CaNi2PdZn2 (P-3m1)

This crystal was derived from CaAu2AgZn2 (P-3m1) by replacing Au by Ni, then replacing Ag by Pd.

How was it computed?
We optimised the atoms and lattice with plane-wave r2SCAN in our DFT code, keeping the symmetry. We then ran RPA@r2SCAN (VASP) on the result. For comparison we relaxed it with the hybrid HSE06 (our DFT code) and PBEsol (our DFT code).

Computing times, on virtual CPUs of a shared AMD EPYC server
Method | k-points | One run
r2SCAN (our DFT code) | 11×11×6 | 44 s on 1 CPU
PBEsol (our DFT code) | 11×11×6 | 28 s on 1 CPU
r2SCAN (our DFT code, second run) | 11×11×6 | 34 s on 1 CPU
HSE06 (our DFT code) | 9×9×5 | 34 s on 6 CPUs
HSE03 (our DFT code) | 9×9×5 | 32 s on 6 CPUs
RPA@r2SCAN (VASP) | n/a | not given
PBEsol+DMFT (w2dynamics) | 12×12×8 | not given
One run is the wall time to compute the 6-atom cell from scratch, at fixed geometry with those k-points, plus any analysis of its bands, orbitals and charges, which differs between methods. The RPA's time for a cell covers about twenty starts of its program, on the primitive cell and several k-meshes, which count as one run. DMFT's k-points and times are for primitive cells, which can have fewer atoms, and one run covers its bands and all the iterations of its loop.

The properties listed below are for a state with no moment on Ni. The RPA's numerical error is about 5 meV per atom in a crystal with a clear gap and 15 in one without, or at times three times that, so it doesn't resolve smaller differences. Its formation energies count from magnetic elements whose own energies can be 0.1 to 0.2 eV per atom off. HSE06 tends to make a metal's bands too wide and its moments too large, so a GGA is often nearer to measurement. The density of states is a broadened average over interpolated bands, and can be 20% or more from the value at the Fermi level itself.

Where are the atoms?
The crystal is trigonal, P-3m1 (No. 164), with a = 4.144 Å, c = 6.437 Å. Its sites are Ca 1a (0, 0, 0); Zn 2d (2/3, 1/3, 0.313); Pd 1b (0, 0, 1/2); Ni 2d (1/3, 2/3, 0.309).

What is known of its stability?
At 0 K, r2SCAN finds no imaginary vibration at the zone centre.

What does the calculation predict?
Property | r2SCAN | HSE06 | PBEsol | RPA@r2SCAN
Formation energy (eV/atom) | −0.255 | −0.292 | −0.258 | −0.261
Volume per atom (Å³) | 15.95 | 16.24 | 15.58 | n/a
Bulk modulus (GPa) | n/a | 79 | 87 | n/a
Density of states at E_F (states/eV per atom) | 0.41 | 0.31 | 0.43 | n/a
Shear modulus (GPa) | n/a | 34 | 40 | n/a
Debye temperature from elasticity (K) | n/a | 294 | 317 | n/a
Highest phonon at Γ (cm⁻¹) | 246 | 233 | 251 | n/a

It has no band gap in r2SCAN. It has none in HSE06 or HSE03 either. Dynamical mean-field theory (PBEsol+DMFT in w2dynamics; U = 8.5 eV and J = 0.93 eV on Ni d; U = 5.1 eV and J = 0.7 eV on Pd d) describes the paramagnet at 600 K. Such results depend on U and J. The paramagnet is a Fermi liquid. It has a mass enhancement of 1.2 and no large unscreened d moment.